Relaxed structures: HfCo6Ge4Si2

Biaxial strain was applied to HfCo6Ge4Si2 in the (11-20) plane. Positive strain is tensile. The atoms and the rest of the lattice relaxed, so that the only stress is the imposed one.

HfCo6Ge4Si2 (P-6m2), relaxed in r2SCAN (VASP):
{"group": "P-6m2", "cell": {"a": 4.96, "c": 7.582}, "sites": [["Co", "6n", 0.5022, 0.0043, 0.2493], ["Ge", "1c", "1/3", "2/3", 0], ["Ge", "1d", "1/3", "2/3", 0.5], ["Ge", "2g", 0, 0, 0.3409], ["Hf", "1a", 0, 0, 0], ["Si", "1e", "2/3", "1/3", 0], ["Si", "1f", "2/3", "1/3", 0.5]]}

HfCo6Ge4Si2 (P-6m2), relaxed in PBEsol (VASP):
{"group": "P-6m2", "cell": {"a": 4.938, "c": 7.592}, "sites": [["Co", "6n", 0.5021, 0.0042, 0.249], ["Ge", "1c", "1/3", "2/3", 0], ["Ge", "1d", "1/3", "2/3", 0.5], ["Ge", "2g", 0, 0, 0.3408], ["Hf", "1a", 0, 0, 0], ["Si", "1e", "2/3", "1/3", 0], ["Si", "1f", "2/3", "1/3", 0.5]]}

HfCo6Ge4Si2 (P-6m2), -2% biaxial strain in the (11-20) plane, relaxed in r2SCAN (VASP):
{"group": "Amm2", "cell": {"a": 7.431, "b": 5.028, "c": 8.42}, "sites": [["Co", "4c", 0.2504, 0, 0.5023], ["Co", "8f", 0.2487, 0.2462, 0.7492], ["Ge", "2a", 0, 0, 0.3347], ["Ge", "2b", 0.5, 0, 0.3328], ["Ge", "4c", 0.3411, 0, 0.9998], ["Hf", "2a", 0, 0, 0.9995], ["Si", "2a", 0, 0, 0.6648], ["Si", "2b", 0.5, 0, 0.6672]]}

HfCo6Ge4Si2 (P-6m2), -2% biaxial strain in the (11-20) plane, relaxed in PBEsol (VASP):
{"group": "Amm2", "cell": {"a": 7.44, "b": 5.006, "c": 8.382}, "sites": [["Co", "4c", 0.25, 0, 0.5022], ["Co", "8f", 0.2484, 0.2463, 0.7493], ["Ge", "2a", 0, 0, 0.3346], ["Ge", "2b", 0.5, 0, 0.3328], ["Ge", "4c", 0.3412, 0, 0.9999], ["Hf", "2a", 0, 0, 0.9995], ["Si", "2a", 0, 0, 0.6648], ["Si", "2b", 0.5, 0, 0.6672]]}

HfCo6Ge4Si2 (P-6m2), -1% biaxial strain in the (11-20) plane, relaxed in r2SCAN (VASP):
{"group": "Amm2", "cell": {"a": 7.506, "b": 4.993, "c": 8.506}, "sites": [["Co", "4c", 0.2498, 0, 0.5022], ["Co", "8f", 0.249, 0.2465, 0.7491], ["Ge", "2a", 0, 0, 0.3341], ["Ge", "2b", 0.5, 0, 0.3332], ["Ge", "4c", 0.341, 0, 0.9999], ["Hf", "2a", 0, 0, 0.9998], ["Si", "2a", 0, 0, 0.6657], ["Si", "2b", 0.5, 0, 0.6668]]}

HfCo6Ge4Si2 (P-6m2), -1% biaxial strain in the (11-20) plane, relaxed in PBEsol (VASP):
{"group": "Amm2", "cell": {"a": 7.516, "b": 4.971, "c": 8.467}, "sites": [["Co", "4c", 0.2495, 0, 0.5021], ["Co", "8f", 0.2487, 0.2466, 0.7491], ["Ge", "2a", 0, 0, 0.334], ["Ge", "2b", 0.5, 0, 0.3332], ["Ge", "4c", 0.341, 0, 0.9999], ["Hf", "2a", 0, 0, 0.9997], ["Si", "2a", 0, 0, 0.6657], ["Si", "2b", 0.5, 0, 0.6669]]}

HfCo6Ge4Si2 (P-6m2), +1% biaxial strain in the (11-20) plane, relaxed in r2SCAN (VASP):
{"group": "Amm2", "cell": {"a": 7.658, "b": 4.929, "c": 8.677}, "sites": [["Co", "4c", 0.2488, 0, 0.4979], ["Co", "8f", 0.2496, 0.247, 0.2512], ["Ge", "2a", 0, 0, 0.6676], ["Ge", "2b", 0.5, 0, 0.6667], ["Ge", "4c", 0.3408, 0, 0.9998], ["Hf", "2a", 0, 0, 0.9998], ["Si", "2a", 0, 0, 0.3323], ["Si", "2b", 0.5, 0, 0.3333]]}

HfCo6Ge4Si2 (P-6m2), +1% biaxial strain in the (11-20) plane, relaxed in PBEsol (VASP):
{"group": "Amm2", "cell": {"a": 7.667, "b": 4.907, "c": 8.638}, "sites": [["Co", "4c", 0.2484, 0, 0.498], ["Co", "8f", 0.2492, 0.2471, 0.2512], ["Ge", "2a", 0, 0, 0.6674], ["Ge", "2b", 0.5, 0, 0.6666], ["Ge", "4c", 0.3406, 0, 0.9999], ["Hf", "2a", 0, 0, 0.9997], ["Si", "2a", 0, 0, 0.3324], ["Si", "2b", 0.5, 0, 0.3334]]}

HfCo6Ge4Si2 (P-6m2), +2% biaxial strain in the (11-20) plane, relaxed in r2SCAN (VASP):
{"group": "Amm2", "cell": {"a": 7.734, "b": 4.9, "c": 8.763}, "sites": [["Co", "4c", 0.2483, 0, 0.4979], ["Co", "8f", 0.2498, 0.2472, 0.2514], ["Ge", "2a", 0, 0, 0.6684], ["Ge", "2b", 0.5, 0, 0.667], ["Ge", "4c", 0.3406, 0, 0.9997], ["Hf", "2a", 0, 0, 0.9994], ["Si", "2a", 0, 0, 0.3312], ["Si", "2b", 0.5, 0, 0.3332]]}

HfCo6Ge4Si2 (P-6m2), +2% biaxial strain in the (11-20) plane, relaxed in PBEsol (VASP):
{"group": "Amm2", "cell": {"a": 7.743, "b": 4.877, "c": 8.724}, "sites": [["Co", "4c", 0.2477, 0, 0.498], ["Co", "8f", 0.2495, 0.2473, 0.2514], ["Ge", "2a", 0, 0, 0.6683], ["Ge", "2b", 0.5, 0, 0.6666], ["Ge", "4c", 0.3404, 0, 0.9997], ["Hf", "2a", 0, 0, 0.9995], ["Si", "2a", 0, 0, 0.3313], ["Si", "2b", 0.5, 0, 0.3334]]}

HfCo6Ge4Si2 (P-6m2), +2% biaxial strain in the (11-20) plane, other dimensions held, relaxed in r2SCAN (VASP):
{"group": "Amm2", "cell": {"a": 7.734, "b": 4.96, "c": 8.763}, "sites": [["Co", "4c", 0.2488, 0, 0.4978], ["Co", "8f", 0.2497, 0.2469, 0.2513], ["Ge", "2a", 0, 0, 0.6677], ["Ge", "2b", 0.5, 0, 0.667], ["Ge", "4c", 0.3404, 0, 0.9998], ["Hf", "2a", 0, 0, 0.9996], ["Si", "2a", 0, 0, 0.332], ["Si", "2b", 0.5, 0, 0.3331]]}

HfCo6Ge4Si2 (P-6m2), +2% biaxial strain in the (11-20) plane, other dimensions held, relaxed in PBEsol (VASP):
{"group": "Amm2", "cell": {"a": 7.743, "b": 4.938, "c": 8.724}, "sites": [["Co", "4c", 0.2484, 0, 0.4979], ["Co", "8f", 0.2492, 0.247, 0.2513], ["Ge", "2a", 0, 0, 0.6675], ["Ge", "2b", 0.5, 0, 0.6668], ["Ge", "4c", 0.3403, 0, 0.9998], ["Hf", "2a", 0, 0, 0.9996], ["Si", "2a", 0, 0, 0.3321], ["Si", "2b", 0.5, 0, 0.3333]]}
